Computed properties of Pt2IrCo (I4/mmm)

Pt2IrCo was built from Ru2IrCo (I4/mmm; itself made from Ir by substitution) by replacing Ru by Pt.

Structure relaxed by PBEsol in our DFT code. Also run on that structure: rSCAN (VASP). Relaxed separately: the machine-learned potential MACE-MPA-0 and PBE (VASP).

Computing times, on virtual CPUs of a shared Intel Xeon (Granite Rapids) server
Method | k-points | One run
PBEsol (our DFT code) | 13×13×13 | 3.5 min on 1 CPU
PBE (VASP) | 13×13×13 | not given
rSCAN (VASP) | 13×13×13 | not given
MACE-MPA-0 | n/a | under 1 s on 1 CPU
One run is the wall time to compute the 4-atom cell from scratch, at fixed geometry with those k-points, plus any analysis of its bands, orbitals and charges, which differs between methods.

The density of states is a broadened average over interpolated bands, and can be 20% or more from the value at the Fermi level itself. Bulk Pt2IrCo was computed with parallel spins. At its relaxed geometry under PBEsol, the lower of two antiparallel starts ends about 35 meV per magnetic atom higher, and no other order was tried.

Property | Method and value
Formation energy (eV/atom) | PBEsol gives 0.050, MACE-MPA-0 gives 0.037, PBE gives 0.038
Spin moment per atom (μB) | PBEsol gives 0.52, rSCAN gives 0.74, PBE gives 0.58
Volume per atom (Å³) | PBEsol gives 13.75, MACE-MPA-0 gives 14.33, PBE gives 14.29
Bulk modulus (GPa) | PBEsol gives 285, MACE-MPA-0 gives 271
Density of states at E_F (states/eV per atom) | PBEsol gives 1.48, rSCAN gives 1.25, PBE gives 1.53
Shear modulus (GPa) | PBEsol gives 128, MACE-MPA-0 gives 121

It has no band gap in PBEsol, and the states at the Fermi level are mainly Co d, Pt d and Ir d.

At 0 K, PBEsol finds no imaginary vibration at the zone centre. In PBEsol it is unstable against its elements.

The crystal is tetragonal (I4/mmm). Its primitive cell in POSCAR format:
Pt2IrCo
1.0
-1.8986 1.8986 3.8139
1.8986 -1.8986 3.8139
1.8986 1.8986 -3.8139
Co Pt Ir
1 2 1
Direct
0 0 0
0.75 0.25 0.5
0.25 0.75 0.5
0.5 0.5 0